Relaxed structures: WCoNi

In WCoNi, a fraction x of the Ni atoms was replaced by Rh. Every composition used one cell of 6 atoms with 2 of these sites, and the atoms and the lattice relaxed.

WCoNi (C2), relaxed in r2SCAN:
{"group": "C2", "cell": {"a": 4.422, "b": 7.702, "c": 2.631, "beta": 126.5}, "sites": [["Co", "2b", 0, 0.3322, 0.5], ["Ni", "2b", 0, 0.6712, 0.5], ["W", "2b", 0, 0, 0.5]]}

WCoNi (C2), relaxed in PBEsol:
{"group": "C2", "cell": {"a": 4.413, "b": 7.675, "c": 2.622, "beta": 126.43}, "sites": [["Co", "2a", 0, 0.3322, 0], ["Ni", "2a", 0, 0.6711, 0], ["W", "2a", 0, 0, 0]]}

W2Co2NiRh (C2), relaxed in PBEsol:
{"group": "C2", "cell": {"a": 4.476, "b": 7.879, "c": 4.472, "beta": 107.68}, "sites": [["Co", "2a", 0, 0.3329, 0], ["Co", "2b", 0, 0.8379, 0.5], ["Ni", "2b", 0, 0.1707, 0.5], ["Rh", "2a", 0, 0.6709, 0], ["W", "2a", 0, 0.9989, 0], ["W", "2b", 0, 0.4956, 0.5]]}

WCoRh (Imm2), spin-polarized, relaxed in r2SCAN:
{"group": "Imm2", "cell": {"a": 2.713, "b": 3.71, "c": 8.047}, "sites": [["Co", "2a", 0, 0, 0.334], ["Rh", "2a", 0, 0, 0.6707], ["W", "2a", 0, 0, 0.9987]]}
